Relaxed structures: SnZnTe2

In SnZnTe2, every Te atom was replaced by S or Se. Each began in the structure of SnZnTe2, and the atoms and the lattice relaxed within its symmetry.

SnZnTe2 (P3m1), relaxed in PBEsol+D3(BJ) (GPAW):
{"group": "P3m1", "cell": {"a": 4.21, "c": 15.727}, "sites": [["Sn", "1a", 0, 0, 0.0611], ["Sn", "1c", "2/3", "1/3", 0.439], ["Te", "1b", "1/3", "2/3", 0.3374], ["Te", "1b", "1/3", "2/3", 0.6542], ["Te", "1c", "2/3", "1/3", 0.162], ["Te", "1c", "2/3", "1/3", 0.8457], ["Zn", "1a", 0, 0, 0.8923], ["Zn", "1c", "2/3", "1/3", 0.6083]]}

SnZnTe2 (P3m1), relaxed in BEEF-vdW (VASP):
{"group": "P3m1", "cell": {"a": 4.381, "c": 17.912}, "sites": [["Sn", "1a", 0, 0, 0.0569], ["Sn", "1c", "2/3", "1/3", 0.4431], ["Te", "1b", "1/3", "2/3", 0.3538], ["Te", "1b", "1/3", "2/3", 0.6443], ["Te", "1c", "2/3", "1/3", 0.1461], ["Te", "1c", "2/3", "1/3", 0.8556], ["Zn", "1a", 0, 0, 0.8946], ["Zn", "1c", "2/3", "1/3", 0.6055]]}

SnZnTe2 (P3m1), relaxed in r2SCAN+D3(BJ) (GPAW):
{"group": "P3m1", "cell": {"a": 4.268, "c": 16.739}, "sites": [["Sn", "1a", 0, 0, 0.0573], ["Sn", "1c", "2/3", "1/3", 0.4427], ["Te", "1b", "1/3", "2/3", 0.348], ["Te", "1b", "1/3", "2/3", 0.6476], ["Te", "1c", "2/3", "1/3", 0.1518], ["Te", "1c", "2/3", "1/3", 0.8524], ["Zn", "1a", 0, 0, 0.8932], ["Zn", "1c", "2/3", "1/3", 0.6071]]}

SnZnTe2 (P3m1), relaxed in HSE06+D3(BJ) (VASP):
{"group": "P3m1", "cell": {"a": 4.243, "c": 16.245}, "sites": [["Sn", "1a", 0, 0, 0.0592], ["Sn", "1c", "2/3", "1/3", 0.4409], ["Te", "1b", "1/3", "2/3", 0.3434], ["Te", "1b", "1/3", "2/3", 0.6516], ["Te", "1c", "2/3", "1/3", 0.1562], ["Te", "1c", "2/3", "1/3", 0.8483], ["Zn", "1a", 0, 0, 0.8905], ["Zn", "1c", "2/3", "1/3", 0.61]]}

SnZnTe2 (P3m1), relaxed in PBEsol+D3 (SIESTA):
{"group": "P3m1", "cell": {"a": 4.284, "c": 16.056}, "sites": [["Sn", "1a", 0, 0, 0.0605], ["Sn", "1c", "2/3", "1/3", 0.4395], ["Te", "1b", "1/3", "2/3", 0.34], ["Te", "1b", "1/3", "2/3", 0.6548], ["Te", "1c", "2/3", "1/3", 0.1593], ["Te", "1c", "2/3", "1/3", 0.8453], ["Zn", "1a", 0, 0, 0.892], ["Zn", "1c", "2/3", "1/3", 0.6085]]}

SnZnS2 (P3m1), relaxed in rev-vdW-DF2 (VASP):
{"group": "P3m1", "cell": {"a": 3.823, "c": 14.999}, "sites": [["S", "1b", "1/3", "2/3", 0.3301], ["S", "1b", "1/3", "2/3", 0.6266], ["S", "1c", "2/3", "1/3", 0.1592], ["S", "1c", "2/3", "1/3", 0.8389], ["Sn", "1a", 0, 0, 0.0675], ["Sn", "1c", "2/3", "1/3", 0.4286], ["Zn", "1a", 0, 0, 0.8803], ["Zn", "1c", "2/3", "1/3", 0.6689]]}

SnZnS2 (P3m1), relaxed in PBEsol+D3(BJ) (GPAW):
{"group": "P3m1", "cell": {"a": 3.73, "c": 14.351}, "sites": [["S", "1b", "1/3", "2/3", 0.3278], ["S", "1b", "1/3", "2/3", 0.618], ["S", "1c", "2/3", "1/3", 0.1654], ["S", "1c", "2/3", "1/3", 0.8354], ["Sn", "1a", 0, 0, 0.0696], ["Sn", "1c", "2/3", "1/3", 0.432], ["Zn", "1a", 0, 0, 0.8834], ["Zn", "1c", "2/3", "1/3", 0.6684]]}

SnZnS2 (P3m1), relaxed in BEEF-vdW (VASP):
{"group": "P3m1", "cell": {"a": 3.883, "c": 16.15}, "sites": [["S", "1b", "1/3", "2/3", 0.3386], ["S", "1b", "1/3", "2/3", 0.6392], ["S", "1c", "2/3", "1/3", 0.1454], ["S", "1c", "2/3", "1/3", 0.8437], ["Sn", "1a", 0, 0, 0.0608], ["Sn", "1c", "2/3", "1/3", 0.4277], ["Zn", "1a", 0, 0, 0.8752], ["Zn", "1c", "2/3", "1/3", 0.6695]]}

SnZnS2 (P3m1), relaxed in r2SCAN+D3(BJ) (GPAW):
{"group": "P3m1", "cell": {"a": 3.791, "c": 15.078}, "sites": [["S", "1b", "1/3", "2/3", 0.3325], ["S", "1b", "1/3", "2/3", 0.6325], ["S", "1c", "2/3", "1/3", 0.1536], ["S", "1c", "2/3", "1/3", 0.8404], ["Sn", "1a", 0, 0, 0.0637], ["Sn", "1c", "2/3", "1/3", 0.4289], ["Zn", "1a", 0, 0, 0.8781], ["Zn", "1c", "2/3", "1/3", 0.6702]]}

SnZnS2 (P3m1), relaxed in HSE06+D3(BJ) (VASP):
{"group": "P3m1", "cell": {"a": 3.778, "c": 14.738}, "sites": [["S", "1b", "1/3", "2/3", 0.3308], ["S", "1b", "1/3", "2/3", 0.6256], ["S", "1c", "2/3", "1/3", 0.1586], ["S", "1c", "2/3", "1/3", 0.839], ["Sn", "1a", 0, 0, 0.0681], ["Sn", "1c", "2/3", "1/3", 0.4296], ["Zn", "1a", 0, 0, 0.88], ["Zn", "1c", "2/3", "1/3", 0.6684]]}

SnZnS2 (P3m1), relaxed in PBEsol+D3 (SIESTA):
{"group": "P3m1", "cell": {"a": 3.772, "c": 14.47}, "sites": [["S", "1b", "1/3", "2/3", 0.3267], ["S", "1b", "1/3", "2/3", 0.6186], ["S", "1c", "2/3", "1/3", 0.1659], ["S", "1c", "2/3", "1/3", 0.836], ["Sn", "1a", 0, 0, 0.0699], ["Sn", "1c", "2/3", "1/3", 0.4313], ["Zn", "1a", 0, 0, 0.8826], ["Zn", "1c", "2/3", "1/3", 0.6691]]}

SnZnSe2 (P3m1), unstable to distortion according to a learned potential, relaxed in rev-vdW-DF2 (VASP):
{"group": "P3m1", "cell": {"a": 4.029, "c": 15.893}, "sites": [["Se", "1b", "1/3", "2/3", 0.3417], ["Se", "1b", "1/3", "2/3", 0.6505], ["Se", "1c", "2/3", "1/3", 0.1581], ["Se", "1c", "2/3", "1/3", 0.8488], ["Sn", "1a", 0, 0, 0.0646], ["Sn", "1c", "2/3", "1/3", 0.4354], ["Zn", "1a", 0, 0, 0.8852], ["Zn", "1c", "2/3", "1/3", 0.6157]]}

SnZnSe2 (P3m1), unstable to distortion according to a learned potential, relaxed in PBEsol+D3(BJ) (GPAW):
{"group": "P3m1", "cell": {"a": 3.945, "c": 15.037}, "sites": [["Se", "1b", "1/3", "2/3", 0.337], ["Se", "1b", "1/3", "2/3", 0.6537], ["Se", "1c", "2/3", "1/3", 0.1628], ["Se", "1c", "2/3", "1/3", 0.8447], ["Sn", "1a", 0, 0, 0.0648], ["Sn", "1c", "2/3", "1/3", 0.4356], ["Zn", "1a", 0, 0, 0.8847], ["Zn", "1c", "2/3", "1/3", 0.6167]]}

SnZnSe2 (P3m1), unstable to distortion according to a learned potential, relaxed in BEEF-vdW (VASP):
{"group": "P3m1", "cell": {"a": 4.083, "c": 17.333}, "sites": [["Se", "1b", "1/3", "2/3", 0.3531], ["Se", "1b", "1/3", "2/3", 0.6439], ["Se", "1c", "2/3", "1/3", 0.1468], ["Se", "1c", "2/3", "1/3", 0.8559], ["Sn", "1a", 0, 0, 0.0612], ["Sn", "1c", "2/3", "1/3", 0.4387], ["Zn", "1a", 0, 0, 0.8874], ["Zn", "1c", "2/3", "1/3", 0.613]]}

SnZnSe2 (P3m1), unstable to distortion according to a learned potential, relaxed in r2SCAN+D3(BJ) (GPAW):
{"group": "P3m1", "cell": {"a": 3.985, "c": 15.906}, "sites": [["Se", "1b", "1/3", "2/3", 0.346], ["Se", "1b", "1/3", "2/3", 0.6489], ["Se", "1c", "2/3", "1/3", 0.1538], ["Se", "1c", "2/3", "1/3", 0.8503], ["Sn", "1a", 0, 0, 0.0616], ["Sn", "1c", "2/3", "1/3", 0.4384], ["Zn", "1a", 0, 0, 0.8838], ["Zn", "1c", "2/3", "1/3", 0.6173]]}

SnZnSe2 (P3m1), unstable to distortion according to a learned potential, relaxed in HSE06+D3(BJ) (VASP):
{"group": "P3m1", "cell": {"a": 3.981, "c": 15.438}, "sites": [["Se", "1b", "1/3", "2/3", 0.3419], ["Se", "1b", "1/3", "2/3", 0.6503], ["Se", "1c", "2/3", "1/3", 0.1577], ["Se", "1c", "2/3", "1/3", 0.8477], ["Sn", "1a", 0, 0, 0.0638], ["Sn", "1c", "2/3", "1/3", 0.4363], ["Zn", "1a", 0, 0, 0.8811], ["Zn", "1c", "2/3", "1/3", 0.6212]]}

SnZnSe2 (P3m1), unstable to distortion according to a learned potential, relaxed in PBEsol+D3 (SIESTA):
{"group": "P3m1", "cell": {"a": 4.005, "c": 15.319}, "sites": [["Se", "1b", "1/3", "2/3", 0.3408], ["Se", "1b", "1/3", "2/3", 0.6556], ["Se", "1c", "2/3", "1/3", 0.1589], ["Se", "1c", "2/3", "1/3", 0.8437], ["Sn", "1a", 0, 0, 0.0619], ["Sn", "1c", "2/3", "1/3", 0.4382], ["Zn", "1a", 0, 0, 0.882], ["Zn", "1c", "2/3", "1/3", 0.6188]]}
